Crystal record: Mg8S4Se3Te (P3m1)

Mg8S4Se3Te was built from Zn8S4Se3Te (P3m1; itself made from ZnS by substitution) by replacing Zn by Mg.

We optimised the atoms and lattice with plane-wave r2SCAN in VASP, keeping the symmetry. We then ran the hybrid B3LYP (VASP) on the result. For comparison we relaxed it with PBE (VASP).

Computing times, on virtual CPUs of a shared server
Method | k-points | One run
r2SCAN (VASP) | 8×8×1 | not given
r2SCAN (GPAW) | 8×8×1 | 28 min on 8 CPUs
PBE (VASP) | 8×8×1 | not given
GLLB-SC (GPAW) | 8×8×1 | 2.4 min on 2 CPUs
B3LYP (VASP) | 4×4×1 | not given
One run is the wall time to compute the 16-atom cell from scratch, at fixed geometry with those k-points, plus any analysis of its bands, orbitals and charges, which differs between methods.

Spin-orbit coupling is left out of the properties listed below, though the crystal holds Te. The formation energy's elemental references include the S8 molecule.

Trigonal, P3m1 (No. 156), with a = 4.142 Å, c = 27.081 Å
S 1c (2/3, 1/3, 0.9810), 1b (1/3, 2/3, 0.2261), 1c (2/3, 1/3, 0.3432), 1b (1/3, 2/3, 0.4599)
Mg 1b (1/3, 2/3, 0.7425), 1b (1/3, 2/3, 0.1356), 1a (0, 0, 0.0077), 1c (2/3, 1/3, 0.8906), 1c (2/3, 1/3, 0.2532), 1b (1/3, 2/3, 0.3694), 1a (0, 0, 0.4868), 1c (2/3, 1/3, 0.6147)
Se 1a (0, 0, 0.5818), 1c (2/3, 1/3, 0.7097), 1a (0, 0, 0.1027)
Te 1b (1/3, 2/3, 0.8453)

Property | Method and value
Band gap (eV) | r2SCAN gives 1.92, B3LYP gives 2.67, PBE gives 1.29
Formation energy (eV/atom) | r2SCAN gives −1.482, PBE gives −1.263
Volume per atom (Å³) | r2SCAN gives 25.15, PBE gives 25.73
Harmonic-mean electron mass (m_e) | r2SCAN gives 0.264, PBE gives 0.232

In r2SCAN the gap is direct; the valence edge is mainly Te p; the conduction edge is mainly S s and Mg s. Local-orbital PBE in the program CP2K has no result, as it failed a test of convergence.

At 0 K, the machine-learned potential MACE-MPA-0 finds no imaginary vibration in a supercell of 64 atoms.